Monoclinic Ta2NbC2 from first principles

The starting structure is a calculated one from the Alexandria database (agm005960291).

Method
Our DFT code relaxed the cell in r2SCAN, with our DFT code's soft PAW datasets, plane waves to 500 eV, Gaussian smearing of 0.1 eV. A copy was also relaxed with PBEsol (our DFT code).

Computing times, on virtual CPUs of a shared AMD EPYC server
Method | k-points | One run
r2SCAN (our DFT code) | 7×7×6 | 82 s on 1 CPU
PBEsol (our DFT code) | 7×7×6 | 51 s on 1 CPU
TM (VASP) | 7×7×6 | not given
r2SCAN+SOC (our DFT code) | 7×7×6 | 93 s on 6 CPUs
HSE06 (our DFT code) | 7×7×6 | 45 s on 6 CPUs
HISS (our DFT code) | 7×7×6 | 47 s on 6 CPUs
PBEsol+DMFT (w2dynamics) | 8×8×6 | not given
One run is the wall time to compute the 10-atom cell from scratch, at fixed geometry with those k-points, plus any analysis of its bands, orbitals and charges, which differs between methods. DMFT's k-points and times are for primitive cells, which can have fewer atoms, and one run covers its bands and all the iterations of its loop.

The formation energy's elemental references include diamond-cubic C. The resistivity is only the part that phonons cause in a perfect, ordered crystal, by the Boltzmann equation with harmonic phonons and no thermal expansion. In tests, half of 74 compounds measured 1.1 to 2 times r2SCAN's value, or 1.2 to 2.1 times PBEsol's, in part from their defects. A quarter measured more, carbides often several times as much, and a few about a third less than was computed. Spin-orbit coupling is left out, and can matter with Ta: in tests with Ta, W, Re, Ir and Pt, leaving it out put the resistivity 4 to 36% low. The mean over directions is the inverse of the mean conductivity, and is near a polycrystal's value.

Structure
The crystal is monoclinic (C2/c). Its primitive cell in POSCAR format:
Ta2NbC2
1.0
2.724 -4.6632 -0.0011
2.724 4.6632 -0.0011
-1.9249 0 5.0986
C Nb Ta
4 2 4
Direct
0.1644 0.33 0.5001
0.8356 0.67 0.4999
0.67 0.8356 0.9999
0.33 0.1644 0.0001
0.5768 0.4232 0.75
0.4232 0.5768 0.25
0.9253 0.0747 0.75
0.0747 0.9253 0.25
0.2512 0.7488 0.75
0.7488 0.2512 0.25

Properties
Method | Formation energy (eV/atom) | Volume per atom (Å³) | Resistivity from phonons at 300 K (mean over directions), in μΩ cm | Bulk modulus (GPa)
r2SCAN | −0.694 | 12.95 | 19.4 | n/a
PBEsol | −0.651 | 12.74 | 16.1 | 258

It has no band gap in r2SCAN, and the states at the Fermi level are mainly Ta d and Nb d. It has none in HSE06 or HISS either. Dynamical mean-field theory (PBEsol+DMFT in w2dynamics; U = 3 eV and J = 0.48 eV on Nb d) describes the paramagnet at 600 K. Such results depend on U and J. The paramagnet is a Fermi liquid. It has a mass enhancement of 1.0 and no large unscreened d moment.

Stability
At 0 K, r2SCAN finds no imaginary vibration in a supercell of 80 atoms.